Relaxed structures: Li2AuGe

One point defect at a time was put into Li2AuGe: Au-on-Li antisite (next to 4 Ge and 4 Li); Au vacancy; Li-on-Au antisite. The perfect cell has 32 atoms. Its lattice was held, and the atoms relaxed.

A neutral Au-on-Li antisite (next to 4 Ge and 4 Li) in Li2AuGe (F-43m), 32-atom cell, relaxed in r2SCAN (VASP):
{"group": "F-43m", "cell": {"a": 12.341}, "sites": [["Au", "4a", 0, 0, 0], ["Au", "4c", 0.25, 0.25, 0.25], ["Au", "4d", 0.25, 0.25, 0.75], ["Au", "24f", 0, 0, 0.257], ["Ge", "16e", 0.1252, 0.1252, 0.1252], ["Ge", "16e", 0.1265, 0.1265, 0.6265], ["Li", "4b", 0, 0, 0.5], ["Li", "16e", 0.1247, 0.3753, 0.6247], ["Li", "16e", 0.125, 0.125, 0.375], ["Li", "24g", 0.0015, 0.25, 0.75]]}

A neutral Au-on-Li antisite (next to 4 Ge and 4 Li) in Li2AuGe (F-43m), 32-atom cell, relaxed in PBEsol (Quantum ESPRESSO):
{"group": "F-43m", "cell": {"a": 12.291}, "sites": [["Au", "4a", 0, 0, 0], ["Au", "4c", 0.25, 0.25, 0.25], ["Au", "4d", 0.25, 0.25, 0.75], ["Au", "24f", 0, 0, 0.256], ["Ge", "16e", 0.125, 0.125, 0.125], ["Ge", "16e", 0.1265, 0.1265, 0.6265], ["Li", "4b", 0, 0, 0.5], ["Li", "16e", 0.1246, 0.1246, 0.8754], ["Li", "16e", 0.1254, 0.1254, 0.3746], ["Li", "24g", 0.0001, 0.25, 0.75]]}

A neutral Au vacancy in Li2AuGe (F-43m), 32-atom cell, relaxed in r2SCAN (VASP):
{"group": "F-43m", "cell": {"a": 12.341}, "sites": [["Au", "4c", 0.25, 0.25, 0.25], ["Au", "24f", 0, 0, 0.2489], ["Ge", "16e", 0.1241, 0.1241, 0.1241], ["Ge", "16e", 0.1244, 0.1244, 0.6244], ["Li", "4a", 0, 0, 0], ["Li", "4b", 0, 0, 0.5], ["Li", "16e", 0.1228, 0.1228, 0.3772], ["Li", "16e", 0.1366, 0.1366, 0.8634], ["Li", "24g", 0.0063, 0.25, 0.25]]}

A neutral Au vacancy in Li2AuGe (F-43m), 32-atom cell, relaxed in PBEsol (Quantum ESPRESSO):
{"group": "F-43m", "cell": {"a": 12.291}, "sites": [["Au", "4c", 0.25, 0.25, 0.25], ["Au", "24f", 0, 0, 0.2488], ["Ge", "16e", 0.1241, 0.1241, 0.1241], ["Ge", "16e", 0.1251, 0.1251, 0.6251], ["Li", "4a", 0, 0, 0], ["Li", "4b", 0, 0, 0.5], ["Li", "16e", 0.123, 0.123, 0.377], ["Li", "16e", 0.1359, 0.1359, 0.8641], ["Li", "24g", 0.0069, 0.25, 0.25]]}

A neutral Li-on-Au antisite in Li2AuGe (F-43m), 32-atom cell, relaxed in r2SCAN (VASP):
{"group": "F-43m", "cell": {"a": 12.341}, "sites": [["Au", "4c", 0.25, 0.25, 0.25], ["Au", "24f", 0, 0, 0.2502], ["Ge", "16e", 0.1244, 0.1244, 0.1244], ["Ge", "16e", 0.1259, 0.1259, 0.6259], ["Li", "4a", 0, 0, 0], ["Li", "4b", 0, 0, 0.5], ["Li", "4d", 0.25, 0.25, 0.75], ["Li", "16e", 0.1238, 0.1238, 0.3762], ["Li", "16e", 0.1249, 0.1249, 0.8751], ["Li", "24g", 0.0034, 0.25, 0.25]]}

A neutral Li-on-Au antisite in Li2AuGe (F-43m), 32-atom cell, relaxed in PBEsol (Quantum ESPRESSO):
{"group": "F-43m", "cell": {"a": 12.291}, "sites": [["Au", "4c", 0.25, 0.25, 0.25], ["Au", "24f", 0, 0, 0.2502], ["Ge", "16e", 0.1244, 0.1244, 0.1244], ["Ge", "16e", 0.1258, 0.1258, 0.6258], ["Li", "4a", 0, 0, 0], ["Li", "4b", 0, 0, 0.5], ["Li", "4d", 0.25, 0.25, 0.75], ["Li", "16e", 0.1236, 0.1236, 0.3764], ["Li", "16e", 0.1249, 0.1249, 0.8751], ["Li", "24g", 0.0032, 0.25, 0.25]]}
